Crystal record: Zr2CrMnCo2 (Cmcm)

This crystal was built from Zr2CrMn3 (P63/mmc) by replacing 66.7% of the Mn by Ti in an ordered pattern, then replacing Ti by Co.

Method
PBEsol: plane-wave DFT, gave the structure
HISS: hybrid DFT, relaxed for itself
PET-OMat-S: machine-learned potential, relaxed for itself
r2SCAN: meta-GGA DFT, relaxed for itself

Computing times, on virtual CPUs of a shared AMD EPYC server
Method | k-points | One run
PBEsol | 7×7×4 | 2.2 min on 2 CPUs
r2SCAN | 7×7×4 | 2.2 min on 2 CPUs
HSE06 | 7×7×4 | 2.1 min on 16 CPUs
HISS | 7×7×4 | 2.3 min on 16 CPUs
PET-OMat-S | n/a | under 1 s on 1 CPU
One run is the wall time to compute the 12-atom cell from scratch, at fixed geometry with those k-points, plus any analysis of its bands, orbitals and charges, which differs between methods.

The formation energy's elemental references include antiferromagnetic fcc Mn. HISS tends to make a metal's bands too wide and its moments too large, so a GGA is often nearer to measurement. HISS is a doubly range-separated hybrid on PBE, with exact exchange only at middle range. The density of states is a broadened average over interpolated bands, and can be 20% or more from the value at the Fermi level itself. Bulk Zr2CrMnCo2 was computed with parallel spins. At its relaxed geometry under PBEsol, one antiparallel start ends about 25 meV per magnetic atom higher, and no other order was tried. A review of the runs doubts the spin moment per atom from r2SCAN, HSE06 and HISS, as the run may have ended in a false, metastable or unconverged electronic or spin state.

Structure
The crystal is orthorhombic (Cmcm). Its primitive cell in extended XYZ format, in Å:
12
Lattice="4.9252 0.0459 0 -2.4228 4.2883 0 0 0 7.7839" pbc="T T T"
Cr 0 0 0
Cr 0 0 3.892
Co 2.525 2.855 1.946
Co -0.022 1.479 5.838
Co 1.292 0.72 1.946
Co 1.21 3.614 5.838
Mn -1.235 3.603 5.838
Mn 3.737 0.732 1.946
Zr 0.028 2.873 0.474
Zr 2.474 1.461 7.31
Zr 2.474 1.461 4.366
Zr 0.028 2.873 3.418

Stability
At 0 K, PBEsol finds no imaginary vibration at the zone centre.

Properties
Formation energy (eV/atom): PET-OMat-S gives −0.235
Spin moment per atom (μB): HISS gives 1.63, r2SCAN gives 1.11
Volume per atom (Å³): PET-OMat-S gives 14.29
Bulk modulus (GPa): PET-OMat-S gives 146
Density of states within 0.4 eV of E_F (states/eV per atom): HISS gives 0.49, r2SCAN gives 0.75